Computed properties of MgCd3Zn2O6 (Cm)

This crystal was modelled from Mg2ZnO3 (C2/m; itself made from MgO by substitution) by replacing 75% of the Mg by Cd in an ordered pattern.

We optimised the atoms and lattice with plane-wave PBEsol in VASP, keeping the symmetry. For comparison we relaxed it with the machine-learned potential MACE-MPA-0.

Computing times, on virtual CPUs of a shared server
Method | k-points | One run
PBEsol (VASP) | 9×9×6 | 2.9 min on 12 CPUs
MACE-MPA-0 | n/a | under 1 s on 1 CPU
One run is the wall time to compute the 12-atom cell from scratch, at fixed geometry with those k-points, plus any analysis of its bands, orbitals and charges, which differs between methods.

data_MgCd3Zn2O6
_symmetry_space_group_name_H-M 'Cm'
_symmetry_Int_Tables_number 8
_cell_length_a 10.053
_cell_length_b 4.525
_cell_length_c 6.328
_cell_angle_alpha 90
_cell_angle_beta 106.81
_cell_angle_gamma 90
loop_
_atom_site_label
_atom_site_fract_x
_atom_site_fract_y
_atom_site_fract_z
O1 0.0247 0 0.7712
O2 0.3124 0 0.4051
O3 0.9994 0 0.2817
O4 0.6712 0 0.0935
O5 0.3197 0 0.9103
O6 0.6809 0 0.572
Cd1 0.8368 0 0.9118
Cd2 0.4965 0 0.2515
Mg1 0.17 0 0.0855
Cd3 0.4986 0 0.7377
Zn1 0.167 0 0.5827
Zn2 0.8227 0 0.397

Mg has 6 O at 2.10 to 2.39 Å; Zn has 6 O at 2.04 to 2.64 Å; Cd has 6 O at 2.26 to 2.44 Å.

At 0 K, MACE-MPA-0 finds no imaginary vibration at the zone centre. Its PBEsol energy of mixing from Mg2ZnO3 and Cd2ZnO3 in the C2/m structure is +37 meV/atom.

Band gap (eV): PBEsol gives 0.04
Formation energy (eV/atom): PBEsol gives −1.406, MACE-MPA-0 gives −1.468
Volume per atom (Å³): PBEsol gives 11.48, MACE-MPA-0 gives 11.97
Bulk modulus (GPa): MACE-MPA-0 gives 118